Relaxed structures: Be4FeGe

In Be4FeGe, every Fe atom was replaced by Ru or Os. Each began in the structure of Be4FeGe, and the atoms and the lattice relaxed within its symmetry.

Be4FeGe (F-43m), relaxed in PBEsol (VASP):
{"group": "F-43m", "cell": {"a": 5.929}, "sites": [["Be", "16e", 0.1261, 0.1261, 0.6261], ["Fe", "4a", 0, 0, 0], ["Ge", "4c", 0.25, 0.25, 0.25]]}

Be4FeGe (F-43m), relaxed in LDA (GPAW):
{"group": "F-43m", "cell": {"a": 5.877}, "sites": [["Be", "16e", 0.1262, 0.1262, 0.6262], ["Fe", "4a", 0, 0, 0], ["Ge", "4c", 0.25, 0.25, 0.25]]}

Be4FeGe (F-43m), relaxed in optPBE-vdW (VASP):
{"group": "F-43m", "cell": {"a": 6.012}, "sites": [["Be", "16e", 0.1261, 0.1261, 0.6261], ["Fe", "4a", 0, 0, 0], ["Ge", "4c", 0.25, 0.25, 0.25]]}

Be4FeGe (F-43m), relaxed in SCAN (GPAW):
{"group": "F-43m", "cell": {"a": 5.959}, "sites": [["Be", "16e", 0.1262, 0.1262, 0.6262], ["Fe", "4a", 0, 0, 0], ["Ge", "4c", 0.25, 0.25, 0.25]]}

Be4RuGe (F-43m), relaxed in PBEsol (VASP):
{"group": "F-43m", "cell": {"a": 6.1}, "sites": [["Be", "16e", 0.1255, 0.1255, 0.6255], ["Ge", "4c", 0.25, 0.25, 0.25], ["Ru", "4a", 0, 0, 0]]}

Be4RuGe (F-43m), relaxed in LDA (GPAW):
{"group": "F-43m", "cell": {"a": 6.053}, "sites": [["Be", "16e", 0.1255, 0.1255, 0.6255], ["Ge", "4c", 0.25, 0.25, 0.25], ["Ru", "4a", 0, 0, 0]]}

Be4RuGe (F-43m), relaxed in optPBE-vdW (VASP):
{"group": "F-43m", "cell": {"a": 6.177}, "sites": [["Be", "16e", 0.1254, 0.1254, 0.6254], ["Ge", "4c", 0.25, 0.25, 0.25], ["Ru", "4a", 0, 0, 0]]}

Be4RuGe (F-43m), relaxed in SCAN (GPAW):
{"group": "F-43m", "cell": {"a": 6.111}, "sites": [["Be", "16e", 0.1254, 0.1254, 0.6254], ["Ge", "4c", 0.25, 0.25, 0.25], ["Ru", "4a", 0, 0, 0]]}

Be4OsGe (F-43m), relaxed in PBEsol (VASP):
{"group": "F-43m", "cell": {"a": 6.118}, "sites": [["Be", "16e", 0.1254, 0.1254, 0.6254], ["Ge", "4c", 0.25, 0.25, 0.25], ["Os", "4a", 0, 0, 0]]}

Be4OsGe (F-43m), relaxed in LDA (GPAW):
{"group": "F-43m", "cell": {"a": 6.07}, "sites": [["Be", "16e", 0.1255, 0.1255, 0.6255], ["Ge", "4c", 0.25, 0.25, 0.25], ["Os", "4a", 0, 0, 0]]}

Be4OsGe (F-43m), relaxed in optPBE-vdW (VASP):
{"group": "F-43m", "cell": {"a": 6.192}, "sites": [["Be", "16e", 0.1253, 0.1253, 0.6253], ["Ge", "4c", 0.25, 0.25, 0.25], ["Os", "4a", 0, 0, 0]]}

Be4OsGe (F-43m), relaxed in SCAN (GPAW):
{"group": "F-43m", "cell": {"a": 6.105}, "sites": [["Be", "16e", 0.1253, 0.1253, 0.6253], ["Ge", "4c", 0.25, 0.25, 0.25], ["Os", "4a", 0, 0, 0]]}

Be4OsGe (F-43m), held on the lattice of Be4FeGe, relaxed in r2SCAN (VASP):
{"group": "F-43m", "cell": {"a": 5.935}, "sites": [["Be", "16e", 0.1252, 0.1252, 0.6252], ["Ge", "4c", 0.25, 0.25, 0.25], ["Os", "4a", 0, 0, 0]]}

Be4OsGe (F-43m), held on the lattice of Be4FeGe, relaxed in PBEsol (VASP):
{"group": "F-43m", "cell": {"a": 5.931}, "sites": [["Be", "16e", 0.1252, 0.1252, 0.6252], ["Ge", "4c", 0.25, 0.25, 0.25], ["Os", "4a", 0, 0, 0]]}

Be4OsGe (F-43m), held on the lattice of Be4FeGe, relaxed in LDA (GPAW):
{"group": "F-43m", "cell": {"a": 5.878}, "sites": [["Be", "16e", 0.1253, 0.1253, 0.6253], ["Ge", "4c", 0.25, 0.25, 0.25], ["Os", "4a", 0, 0, 0]]}

Be4OsGe (F-43m), held on the lattice of Be4FeGe, relaxed in optPBE-vdW (VASP):
{"group": "F-43m", "cell": {"a": 6.012}, "sites": [["Be", "16e", 0.1251, 0.1251, 0.6251], ["Ge", "4c", 0.25, 0.25, 0.25], ["Os", "4a", 0, 0, 0]]}

Be4OsGe (F-43m), held on the lattice of Be4FeGe, relaxed in SCAN (GPAW):
{"group": "F-43m", "cell": {"a": 5.961}, "sites": [["Be", "16e", 0.1252, 0.1252, 0.6252], ["Ge", "4c", 0.25, 0.25, 0.25], ["Os", "4a", 0, 0, 0]]}
